Relaxed structures: UCo4B

In UCo4B, one U atom in 6 (18-fold site) was replaced by La, Hf or Ta. All runs used one cell of 36 atoms, in which the atoms and the lattice relaxed.

UCo4B (P6/mmm), spin-polarized, relaxed in PBEsol (doubtful):
{"group": "P6/mmm", "cell": {"a": 4.799, "c": 6.851}, "sites": [["B", "2d", "1/3", "2/3", 0.5], ["Co", "2c", "1/3", "2/3", 0], ["Co", "6i", 0, 0.5, 0.2873], ["U", "1a", 0, 0, 0], ["U", "1b", 0, 0, 0.5]]}

UCo4B (P6/mmm), spin-polarized, relaxed in r2SCAN (doubtful):
{"group": "P6/mmm", "cell": {"a": 4.925, "c": 6.824}, "sites": [["B", "2d", "1/3", "2/3", 0.5], ["Co", "2c", "1/3", "2/3", 0], ["Co", "6i", 0, 0.5, 0.2904], ["U", "1a", 0, 0, 0], ["U", "1b", 0, 0, 0.5]]}

La substituting for U (18-fold site) in UCo4B (P6/mmm), 1 in 6, spin-polarized, relaxed in PBEsol (doubtful):
{"group": "R-3m", "cell": {"a": 8.375, "c": 20.507}, "sites": [["B", "18g", 0, 0.3375, 0.5], ["Co", "18f", 0, 0.3391, 0], ["Co", "18h", 0.0005, 0.5003, 0.5723], ["Co", "18h", 0.0104, 0.5052, 0.7622], ["Co", "18h", 0.0122, 0.5061, 0.9033], ["La", "3b", 0, 0, 0.5], ["U", "3a", 0, 0, 0], ["U", "6c", 0, 0, 0.165], ["U", "6c", 0, 0, 0.3314]]}

La substituting for U (18-fold site) in UCo4B (P6/mmm), 1 in 6, spin-polarized, relaxed in r2SCAN (doubtful):
{"group": "R-3m", "cell": {"a": 8.634, "c": 20.293}, "sites": [["B", "18g", 0, 0.3364, 0.5], ["Co", "18f", 0, 0.3451, 0], ["Co", "18h", 0.0014, 0.5007, 0.5716], ["Co", "18h", 0.0115, 0.5057, 0.7627], ["Co", "18h", 0.012, 0.506, 0.902], ["La", "3b", 0, 0, 0.5], ["U", "3a", 0, 0, 0], ["U", "6c", 0, 0, 0.1658], ["U", "6c", 0, 0, 0.3332]]}

Hf substituting for U (18-fold site) in UCo4B (P6/mmm), 1 in 6, spin-polarized, relaxed in PBEsol (doubtful):
{"group": "R-3m", "cell": {"a": 8.278, "c": 20.565}, "sites": [["B", "18f", 0, 0.3263, 0], ["Co", "18g", 0, 0.3308, 0.5], ["Co", "18h", 0.0001, 0.5, 0.9305], ["Co", "18h", 0.0003, 0.5001, 0.5946], ["Co", "18h", 0.0004, 0.5002, 0.2619], ["Hf", "3a", 0, 0, 0], ["U", "3b", 0, 0, 0.5], ["U", "6c", 0, 0, 0.1655], ["U", "6c", 0, 0, 0.3326]]}

Hf substituting for U (18-fold site) in UCo4B (P6/mmm), 1 in 6, spin-polarized, relaxed in r2SCAN (doubtful):
{"group": "R-3m", "cell": {"a": 8.482, "c": 20.502}, "sites": [["B", "18g", 0, 0.3282, 0.5], ["Co", "18f", 0, 0.3321, 0], ["Co", "18h", 0.0002, 0.5001, 0.4307], ["Co", "18h", 0.0015, 0.5008, 0.2369], ["Co", "18h", 0.0017, 0.5009, 0.0962], ["Hf", "3b", 0, 0, 0.5], ["U", "3a", 0, 0, 0], ["U", "6c", 0, 0, 0.1667], ["U", "6c", 0, 0, 0.3339]]}

Ta substituting for U (18-fold site) in UCo4B (P6/mmm), 1 in 6, spin-polarized, relaxed in PBEsol (doubtful):
{"group": "R-3m", "cell": {"a": 8.264, "c": 20.53}, "sites": [["B", "18f", 0, 0.3258, 0], ["Co", "18g", 0, 0.3305, 0.5], ["Co", "18h", 0.0002, 0.5001, 0.0693], ["Co", "18h", 0.003, 0.5015, 0.7377], ["Co", "18h", 0.0035, 0.5018, 0.5949], ["Ta", "3a", 0, 0, 0], ["U", "3b", 0, 0, 0.5], ["U", "6c", 0, 0, 0.1645], ["U", "6c", 0, 0, 0.3323]]}

Ta substituting for U (18-fold site) in UCo4B (P6/mmm), 1 in 6, spin-polarized, relaxed in r2SCAN (doubtful):
{"group": "R-3m", "cell": {"a": 8.456, "c": 20.487}, "sites": [["B", "18g", 0, 0.328, 0.5], ["Co", "18f", 0, 0.3311, 0], ["Co", "18h", 0, 0.5, 0.5691], ["Co", "18h", 0.0052, 0.5026, 0.0967], ["Co", "18h", 0.0057, 0.5028, 0.2364], ["Ta", "3b", 0, 0, 0.5], ["U", "3a", 0, 0, 0], ["U", "6c", 0, 0, 0.1669], ["U", "6c", 0, 0, 0.3343]]}
